Relaxed structures: BaLaCuS3

In BaLaCuS3, a fraction x of the Ba atoms was replaced by Sr. Every composition used one cell of 12 atoms with 2 of these sites, and the atoms and the lattice relaxed.

BaSrLa2Cu2S6 (Amm2), unstable to distortion according to a learned potential, relaxed in PBEsol (VASP):
{"group": "Amm2", "cell": {"a": 10.697, "b": 4.045, "c": 13.023}, "sites": [["Ba", "2a", 0, 0, 0.7461], ["Cu", "2a", 0, 0, 0.4689], ["Cu", "2b", 0.5, 0, 0.5278], ["La", "4c", 0.2523, 0, 0.0018], ["S", "2a", 0, 0, 0.0672], ["S", "2b", 0.5, 0, 0.9249], ["S", "4c", 0.1743, 0, 0.3629], ["S", "4c", 0.3334, 0, 0.6412], ["Sr", "2b", 0.5, 0, 0.2533]]}

SrLaCuS3 (Cmcm), unstable to distortion according to a learned potential, relaxed in PBEsol (VASP):
{"group": "Cmcm", "cell": {"a": 4.003, "b": 12.765, "c": 10.72}, "sites": [["Cu", "4c", 0, 0.4722, 0.25], ["La", "4a", 0, 0, 0], ["S", "4c", 0, 0.0753, 0.25], ["S", "8f", 0, 0.3582, 0.0824], ["Sr", "4c", 0, 0.2516, 0.75]]}
